Trigonal K14MnNiO9 from first principles

The starting structure is that of Na14Mn2O9 (P3), with the Mn on one of its sites replaced by Ni, and Na replaced by K.

VASP relaxed the atoms and the lattice in PBE+U, with PBE PAW potentials (O, K_sv, Mn_pv, Ni_pv), a 520 eV cutoff, Gaussian smearing of 0.05 eV, U = 3.9 eV on Mn d, U = 6.2 eV on Ni d and 4×4×2 k-points along the computed cell's own vectors. r2SCAN was run once at that geometry, with no U, from the same starting spins. The spins are collinear and spin–orbit coupling is left out, so no moment has an orbital part. An atom's moment is the part within a sphere round it, so the atoms' moments needn't add up to the cell's. In a test, such moments on V to Ni lay typically 0.2 to 0.4 μB from measured ordered moments. In a test, a search of spin orders like the one below ended with antiparallel spins for three in four known antiferromagnets, and with parallel ones for seven in eight ferromagnets.

Computing times, on virtual CPUs of a shared server
Method | k-points | Work | Runs | Total CPU time
PBE+U (VASP) | 4×4×2 | 1 cell of 25 atoms, relaxed | 10 | 13 h
r2SCAN (VASP) | 4×4×2 | 1 cell of 25 atoms, fixed geometry | 1 | 6.3 h
A total includes any relaxation, mostly from another method's geometry, and further runs for band edges, spin states, other properties or references, whose cells and meshes can differ.

The PBE+U formation energy is against the pure elements, each relaxed by the same method but with no U on Mn or Ni. It includes the fitted corrections of Wang et al. (2021) that the Materials Project uses: −0.687 eV for each O, −1.668 eV for each Mn and −2.541 eV for each Ni. In a test on known compounds, such values lay typically 0.05 eV per atom from measured enthalpies, and over 0.18 in one case of ten. It doesn't show whether the crystal is stable against other compounds.

The crystal is trigonal (P3). Its 25-atom cell in fractional coordinates:
a, b, c = 7.549, 7.549, 10.719 Å; α, β, γ = 90°, 90°, 120°
O 0.333 0.6663 0.0661
O 0.6663 0.333 0.9297
O 0.9996 0.9997 0.9978
O 0.9088 0.6108 0.6652
O 0.3885 0.2978 0.6652
O 0.7015 0.0905 0.6652
O 0.0812 0.3801 0.3344
O 0.6192 0.7009 0.3344
O 0.2984 0.9181 0.3344
K 0.9996 0.9997 0.2501
K 0.9996 0.9997 0.748
K 0.0665 0.3838 0.5951
K 0.6155 0.6824 0.5951
K 0.3169 0.9328 0.5951
K 0.9281 0.6165 0.4063
K 0.3828 0.3114 0.4063
K 0.6879 0.0712 0.4063
K 0.668 0.6407 0.093
K 0.3586 0.0271 0.093
K 0.9722 0.3313 0.093
K 0.3345 0.36 0.9036
K 0.6393 0.9743 0.9036
K 0.025 0.6648 0.9036
Mn 0.333 0.6663 0.268
Ni 0.6663 0.333 0.732

Spin moments in μB, in the same order of atoms:
PBE+U: 0.02 0.04 0.00 0.03 0.03 0.03 0.02 0.02 0.02 0.00 0.00 0.00 0.00 0.00 0.00 0.00 0.00 0.00 0.00 0.00 0.00 0.00 0.00 4.53 1.79
r2SCAN: 0.05 0.07 0.00 0.07 0.06 0.06 0.05 0.05 0.05 0.00 0.00 0.00 0.00 0.00 0.00 0.00 0.00 0.00 0.00 0.00 0.00 0.00 0.00 4.39 1.64

Net spin moment of the 25-atom cell: PBE+U gives 7.00 μB, r2SCAN gives 7.00 μB
Formation energy: PBE+U gives −1.319 eV/atom
Volume: PBE+U gives 21.16 Å³ per atom

In PBE+U the state given has parallel spins, and a gap at the computed k-points. Its spins started with sizes of 5 μB on Mn and 3 μB on Ni. The crystal was first relaxed from a start with parallel spins, and one other pattern of signs was then tried at that geometry. The first state was taken further. The other had antiparallel spins that don't cancel, with a net moment of 3.00 μB for this cell, and lay within 1 meV per atom of Mn or Ni of it, above or below. So small a difference leaves the true order open. While the symmetry was kept, the lowest of these states had partly filled d levels and no gap. So it was relaxed again with no symmetry, which lets the d orbitals fill otherwise. That lowered it by 42 meV per atom, and gave the structure and values here. The orders weren't compared again. Any distortions of under 0.02 Å were then averaged out.